Relaxed structures: TiTa2Se4

Films of TiTa2Se4 were cut with (010) or (110) faces. Each has the bulk's composition, and bare surfaces. Indices refer to the conventional cell of the ordered crystal (C2/m). The in-plane lattice was held at the bulk's, and all atoms relaxed.

The (010) surface of TiTa2Se4 (C2/m), 8.5 Å film, spin-polarized, relaxed in r2SCAN:
35
Lattice="12.7683 0.0473 0 -0.255 6.3088 0 0 0 19.787" pbc="T T F"
Se 7.961 1.51 6.018
Se 4.552 4.846 6.018
Se 1.766 0.913 6.348
Se 10.747 5.443 6.348
Ti 6.257 3.178 6.911
Ta 2.975 3.126 6.979
Ta 9.538 3.23 6.979
Ti 0 0 8.147
Ta 9.503 0.634 8.059
Ta 3.01 5.722 8.059
Se 4.686 1.794 8.218
Se 11.442 2.284 8.227
Se 1.071 4.072 8.227
Se 7.827 4.563 8.218
Se 1.821 0.841 9.893
Se 7.746 1.146 9.893
Ta 9.557 3.038 9.893
Ti 6.257 3.178 9.893
Ta 2.956 3.318 9.893
Se 4.768 5.21 9.893
Se 10.692 5.515 9.893
Ti 0 0 11.64
Se 4.686 1.794 11.569
Se 11.442 2.284 11.56
Se 1.071 4.072 11.56
Se 7.827 4.563 11.569
Ta 9.503 0.634 11.728
Ta 3.01 5.722 11.728
Ta 2.975 3.126 12.808
Ta 9.538 3.23 12.808
Ti 6.257 3.178 12.876
Se 1.766 0.913 13.439
Se 10.747 5.443 13.439
Se 7.961 1.51 13.769
Se 4.552 4.846 13.769

The (010) surface of TiTa2Se4 (C2/m), 8.5 Å film, spin-polarized, relaxed in PBEsol:
35
Lattice="12.5591 0.0004 0 -0.2738 6.2645 0 0 0 19.787" pbc="T T F"
Se 7.773 1.411 6.137
Se 4.513 4.854 6.137
Se 1.698 0.923 6.402
Se 10.587 5.342 6.402
Ta 2.924 3.108 7.032
Ti 6.143 3.132 6.959
Ta 9.361 3.157 7.032
Ta 9.367 0.544 8.107
Ta 2.918 5.72 8.107
Ti 0 0 8.188
Se 4.625 1.747 8.252
Se 11.289 2.217 8.25
Se 0.996 4.048 8.25
Se 7.66 4.518 8.252
Se 1.766 0.868 9.893
Se 7.59 1.092 9.893
Ta 9.395 2.976 9.893
Ti 6.143 3.132 9.893
Ta 2.891 3.289 9.893
Se 4.695 5.173 9.893
Se 10.519 5.396 9.893
Se 4.625 1.747 11.535
Se 11.289 2.217 11.537
Se 0.996 4.048 11.537
Se 7.66 4.518 11.535
Ti 0 0 11.599
Ta 9.367 0.544 11.68
Ta 2.918 5.72 11.68
Ta 2.924 3.108 12.755
Ti 6.143 3.132 12.828
Ta 9.361 3.157 12.755
Se 1.698 0.923 13.385
Se 10.587 5.342 13.385
Se 7.773 1.411 13.65
Se 4.513 4.854 13.65

The (110) surface of TiTa2Se4 (C2/m), 13.1 Å film, spin-polarized, relaxed in r2SCAN:
28
Lattice="6.3139 -0.0202 0 -2.9016 6.6204 0 0 0 25.1959" pbc="T T F"
Se -1.947 5.474 6.267
Se 1.958 2.578 6.704
Ta 0.276 4.369 7.19
Ti 0.266 0.893 7.691
Se 1.245 6.52 7.924
Ta 2.828 4.477 8.34
Se -1.079 2.979 8.764
Se -1.931 6.242 9.738
Ta 0.535 4.995 9.953
Se 2.215 3.091 10.466
Ti -0.014 1.752 10.898
Se 4.064 0.505 11.308
Ta 2.849 5.234 11.738
Se -0.919 4.012 12.092
Se 0.905 0.494 13.104
Ta 0.549 5.872 13.458
Se 2.235 3.981 13.887
Ti -0.001 2.754 14.298
Se 4.085 1.395 14.73
Ta 2.863 6.112 15.243
Se -0.985 4.884 15.458
Se 1.065 1.527 16.432
Ta 3.471 0.009 16.856
Se 2.153 4.587 17.271
Ti -0.281 3.614 17.504
Ta 6.024 0.117 18.005
Se 4.341 1.908 18.492
Se -0.969 5.653 18.929

The (110) surface of TiTa2Se4 (C2/m), 13.1 Å film, spin-polarized, relaxed in PBEsol:
28
Lattice="6.2705 -0.0002 0 -2.861 6.499 0 0 0 25.1959" pbc="T T F"
Se -1.954 5.408 6.418
Se 1.95 2.506 6.863
Ta 0.204 4.264 7.337
Ti 0.229 0.956 7.857
Se 1.273 6.411 7.976
Ta 2.846 4.407 8.472
Se -1.138 2.873 8.904
Se -1.88 6.184 9.803
Ta 0.514 4.925 10.027
Se 2.167 3.022 10.56
Ti -0.021 1.759 11.048
Se 4.026 0.557 11.324
Ta 2.855 5.178 11.769
Se -0.953 3.939 12.101
Se 0.953 0.491 13.095
Ta 0.554 5.75 13.427
Se 2.244 3.873 13.872
Ti 0.021 2.67 14.148
Se 4.104 1.407 14.636
Ta 2.896 6.003 15.169
Se -0.981 4.744 15.393
Se 1.138 1.557 16.292
Ta 3.424 0.022 16.724
Se 2.136 4.517 17.22
Ti -0.229 3.473 17.339
Ta 6.067 0.165 17.858
Se 4.32 1.924 18.333
Se -0.908 5.521 18.778
